Relaxed structures: GeTe

The outermost plane of Ge on both faces of a (100) film of GeTe was replaced by Cd, Sn or Pb. The film has 8 atoms in its cell. They relaxed, at the in-plane lattice that an earlier step gave it.

A (100) film of GeTe, about 12 Å thick, with Pb for the outermost Ge, relaxed in PBEsol (Quantum ESPRESSO):
8
Lattice="4.1792 0 0 0 4.1788 0 0 0 21.9978" pbc="T T F"
Te 1.045 1.047 6.262
Pb 3.134 3.136 6.702
Ge 1.045 1.049 9.257
Te 3.134 3.135 9.693
Te 1.045 1.044 12.305
Ge 3.134 3.13 12.741
Pb 1.045 1.043 15.296
Te 3.134 3.132 15.735
